Relaxed structures: H2MnO2

Sheets with different numbers of (0001) layers were taken from layered H2MnO2, stacked as in the bulk. Each sheet stands free in vacuum, and its atoms and in-plane lattice relaxed.

H2MnO2 (P-3m1), spin-polarized, not the ground state, relaxed in LDA+U (SIESTA):
{"group": "P-3m1", "cell": {"a": 3.264, "c": 4.388}, "sites": [["H", "2d", "1/3", "2/3", 0.4694], ["Mn", "1a", 0, 0, 0], ["O", "2d", "1/3", "2/3", 0.2431]]}

A sheet of H2MnO2 (P-3m1), 1 layer, spin-polarized, not the ground state, relaxed in rev-vdW-DF2 (VASP):
5
Lattice="3.3047 0 0 -1.6524 2.862 0 0 0 17.1002" pbc="T T F"
H 1.652 0.954 6.51
O 1.652 0.954 7.484
Mn 0 0 8.55
O 0 1.908 9.616
H 0 1.908 10.59

A sheet of H2MnO2 (P-3m1), 1 layer, spin-polarized, not the ground state, relaxed in LDA+U (SIESTA):
5
Lattice="3.2604 0 0 -1.6302 2.8236 0 0 0 17.1002" pbc="T T F"
H 1.63 0.941 6.516
O 1.63 0.941 7.497
Mn 0 0 8.55
O 0 1.882 9.603
H 0 1.882 10.584

A sheet of H2MnO2 (P-3m1), 2 layers, spin-polarized, not the ground state, relaxed in rev-vdW-DF2 (VASP):
10
Lattice="3.3132 0 0 -1.6566 2.8693 0 0 0 21.7177" pbc="T T F"
H 1.657 0.956 6.499
O 1.657 0.956 7.473
Mn 0 0 8.534
O 0 1.913 9.613
H 0 1.913 10.592
H 1.657 0.956 11.126
O 1.657 0.956 12.105
Mn 0 0 13.184
O 0 1.913 14.245
H 0 1.913 15.219

A sheet of H2MnO2 (P-3m1), 2 layers, spin-polarized, not the ground state, relaxed in LDA+U (SIESTA):
10
Lattice="3.2625 0 0 -1.6313 2.8254 0 0 0 21.7177" pbc="T T F"
H 1.631 0.942 6.634
O 1.631 0.942 7.615
Mn 0 0 8.666
O 0 1.884 9.733
H 0 1.884 10.727
H 1.631 0.942 10.991
O 1.631 0.942 11.984
Mn 0 0 13.051
O 0 1.884 14.103
H 0 1.884 15.083

A sheet of H2MnO2 (P-3m1), 3 layers, spin-polarized, not the ground state, relaxed in rev-vdW-DF2 (VASP):
15
Lattice="3.3162 0 0 -1.6581 2.8719 0 0 0 26.3352" pbc="T T F"
H 1.658 0.957 6.479
O 1.658 0.957 7.454
Mn 0 0 8.513
O 0 1.915 9.591
H 0 1.915 10.57
H 1.658 0.957 11.113
O 1.658 0.957 12.093
Mn 0 0 13.168
O 0 1.915 14.242
H 0 1.915 15.222
H 1.658 0.957 15.765
O 1.658 0.957 16.744
Mn 0 0 17.822
O 0 1.915 18.882
H 0 1.915 19.856

A sheet of H2MnO2 (P-3m1), 3 layers, spin-polarized, not the ground state, relaxed in LDA+U (SIESTA):
15
Lattice="3.2625 0 0 -1.6313 2.8254 0 0 0 26.3352" pbc="T T F"
H 1.631 0.942 6.746
O 1.631 0.942 7.726
Mn 0 0 8.778
O 0 1.884 9.846
H 0 1.884 10.839
H 1.631 0.942 11.107
O 1.631 0.942 12.1
Mn 0 0 13.168
O 0 1.884 14.235
H 0 1.884 15.228
H 1.631 0.942 15.496
O 1.631 0.942 16.489
Mn 0 0 17.557
O 0 1.884 18.609
H 0 1.884 19.589
